Relaxed structures: Sc5GeSe5

Films of Sc5GeSe5 with (100) faces were cut to different thicknesses. Each has the bulk's composition, and bare surfaces. Indices refer to the conventional cell of the ordered crystal (C2/m). The in-plane lattice was held at the bulk's, and all atoms relaxed.

The (100) surface of Sc5GeSe5 (C2/m), 5.7 Å film, relaxed in r2SCAN:
11
Lattice="7.6973 0 0 0 5.453 0 0 0 16.8215" pbc="T T F"
Se 0.067 2.726 6.319
Se 3.777 2.726 6.319
Sc 3.86 0 6.672
Sc 7.681 0 6.672
Ge 1.922 0 8.411
Se 5.77 0 8.411
Sc 1.922 2.726 8.411
Sc 3.86 0 10.149
Sc 7.681 0 10.149
Se 0.067 2.726 10.502
Se 3.777 2.726 10.502

The (100) surface of Sc5GeSe5 (C2/m), 5.7 Å film, relaxed in PBEsol:
11
Lattice="7.5894 0 0 0 5.3918 0 0 0 16.8215" pbc="T T F"
Se 0.056 2.696 6.341
Se 3.734 2.696 6.341
Sc 3.81 0 6.672
Sc 7.569 0 6.672
Ge 1.895 0 8.411
Se 5.689 0 8.411
Sc 1.895 2.696 8.411
Sc 3.81 0 10.15
Sc 7.569 0 10.15
Se 0.056 2.696 10.481
Se 3.734 2.696 10.481

The (100) surface of Sc5GeSe5 (C2/m), 11.4 Å film, relaxed in r2SCAN:
22
Lattice="7.6973 0 0 0 5.453 0 0 0 22.5283" pbc="T T F"
Se 0.009 2.726 6.259
Se 3.819 2.726 6.258
Sc 3.873 0 6.703
Sc 7.658 0 6.699
Sc 1.914 2.726 8.146
Ge 1.913 0 8.377
Se 5.772 0 8.435
Sc 0.014 0 10.325
Sc 3.829 0 10.292
Se 0.019 2.726 10.303
Se 3.82 2.726 10.288
Se 1.945 0 12.24
Se 5.746 0 12.225
Sc 1.936 2.726 12.236
Sc 5.751 2.726 12.203
Se 7.691 2.726 14.093
Ge 3.852 2.726 14.152
Sc 3.851 0 14.382
Sc 1.892 2.726 15.826
Sc 5.805 2.726 15.829
Se 1.946 0 16.27
Se 5.756 0 16.269

The (100) surface of Sc5GeSe5 (C2/m), 11.4 Å film, relaxed in PBEsol:
22
Lattice="7.5894 0 0 0 5.3918 0 0 0 22.5283" pbc="T T F"
Se 3.784 2.696 6.332
Se 7.583 2.696 6.338
Sc 3.823 0 6.749
Sc 7.549 0 6.75
Sc 1.891 2.696 8.22
Ge 1.891 0 8.431
Se 5.688 0 8.487
Sc 3.782 0 10.344
Se 3.79 2.696 10.266
Se 7.585 2.696 10.274
Sc 0.007 0 10.359
Sc 1.902 2.696 12.185
Sc 5.677 2.696 12.169
Se 1.894 0 12.262
Se 5.689 0 12.255
Se 7.586 2.696 14.042
Ge 3.793 2.696 14.097
Sc 3.794 0 14.308
Sc 1.861 2.696 15.779
Sc 5.725 2.696 15.778
Se 1.9 0 16.196
Se 5.691 0 16.191

The (100) surface of Sc5GeSe5 (C2/m), 17.1 Å film, relaxed in r2SCAN:
33
Lattice="7.6973 0 0 0 5.453 0 0 0 28.2352" pbc="T T F"
Se 0.006 2.726 6.222
Se 3.814 2.726 6.215
Sc 3.871 0 6.651
Sc 7.65 0 6.652
Sc 1.913 2.726 8.107
Ge 1.911 0 8.327
Se 5.763 0 8.389
Sc 3.825 0 10.235
Sc 0.005 0 10.257
Se 0.019 2.726 10.284
Se 3.802 2.726 10.284
Se 1.914 0 12.18
Se 5.762 0 12.165
Sc 5.759 2.726 12.231
Sc 1.913 2.726 12.262
Sc 3.843 0 14.118
Ge 3.843 2.726 14.118
Se 7.692 2.726 14.118
Sc 1.928 2.726 16.004
Sc 5.774 2.726 15.973
Se 1.925 0 16.07
Se 5.773 0 16.056
Sc 3.862 0 18
Sc 7.682 0 17.978
Se 3.884 2.726 17.952
Se 7.668 2.726 17.951
Se 1.924 0 19.847
Ge 5.776 0 19.908
Sc 5.774 2.726 20.128
Sc 0.036 0 21.583
Sc 3.816 0 21.584
Se 3.873 2.726 22.02
Se 7.681 2.726 22.013

The (100) surface of Sc5GeSe5 (C2/m), 17.1 Å film, relaxed in PBEsol:
33
Lattice="7.5894 0 0 0 5.3918 0 0 0 28.2352" pbc="T T F"
Se 3.78 2.696 6.334
Se 7.581 2.696 6.349
Sc 3.823 0 6.742
Sc 7.546 0 6.75
Sc 1.892 2.696 8.229
Ge 1.894 0 8.427
Se 5.68 0 8.485
Sc 0.001 0 10.34
Sc 3.78 0 10.337
Se 0 2.696 10.3
Se 3.772 2.696 10.311
Se 1.863 0 12.244
Se 5.713 0 12.238
Sc 5.686 2.696 12.24
Sc 1.881 2.696 12.264
Sc 3.79 0 14.118
Ge 3.79 2.696 14.118
Se 7.584 2.696 14.118
Se 1.867 0 15.997
Se 5.717 0 15.991
Sc 1.893 2.696 15.995
Sc 5.698 2.696 15.972
Sc 3.799 0 17.898
Sc 7.578 0 17.896
Se 3.807 2.696 17.924
Se 7.579 2.696 17.935
Se 1.899 0 19.75
Ge 5.685 0 19.808
Sc 5.687 2.696 20.006
Sc 0.033 0 21.485
Sc 3.757 0 21.493
Se 3.799 2.696 21.901
Se 7.588 2.696 21.886
